Crystal record: YSc4AlN6 (Pm)

YSc4AlN6 was built from YSc5N6 (P2/m; itself made from ScN by substitution) by replacing 20% of the Sc by Al in an ordered pattern.

PBEsol: plane-wave DFT (Quantum ESPRESSO), gave the structure
HSE06: hybrid DFT (VASP), at the PBEsol geometry
PET-MAD-S 1.6+D3(BJ): machine-learned potential, relaxed for itself

Computing times, on virtual CPUs of a shared server
Method | k-points | One run
PBEsol (Quantum ESPRESSO) | 5×8×3 | 2.8 min on 2 CPUs
mBJ (VASP) | 5×8×3 | not given
HSE06 (VASP) | 3×5×2 | not given
PET-MAD-S 1.6+D3(BJ) | n/a | under 1 s on 1 CPU
One run is the wall time to compute the 12-atom cell from scratch, at fixed geometry with those k-points, plus any analysis of its bands, orbitals and charges, which differs between methods.

The crystal is monoclinic, Pm (No. 6), with a = 5.526 Å, b = 3.163 Å, c = 7.753 Å, β = 90.6°. Its sites are N 1a (0.505, 0, 0.496), 1b (0.988, 1/2, 0.489), 1a (0.828, 0, 0.822), 1b (0.671, 1/2, 0.184), 1b (0.342, 1/2, 0.828), 1a (0.187, 0, 0.173); Al 1a (0.817, 0, 0.344); Sc 1b (0.336, 1/2, 0.335), 1a (0.163, 0, 0.658), 1b (0.664, 1/2, 0.662), 1a (0.500, 0, 0.002); Y 1b (0.999, 1/2, 0.006). Y has 6 N at 2.29 to 2.35 Å; Sc has 6 N at 2.18 to 2.31 Å; Al has 6 N at 2.10 to 2.45 Å.

Property | PBEsol | HSE06 | PET-MAD-S 1.6+D3(BJ)
Band gap (eV) | 0.10 | 1.16 | n/a
Formation energy (eV/atom) | −1.832 | n/a | −2.029
Volume per atom (Å³) | 11.29 | n/a | 11.33
Bulk modulus (GPa) | n/a | n/a | 180

The PBEsol gap is so narrow that the bands may be crossed or inverted.

At 0 K, PET-MAD-S 1.6+D3(BJ) finds no imaginary vibration in a supercell of 24 atoms. Its PBEsol energy of mixing from YSc5N6 and YAl5N6 in the P2/m structure is +52 meV/atom.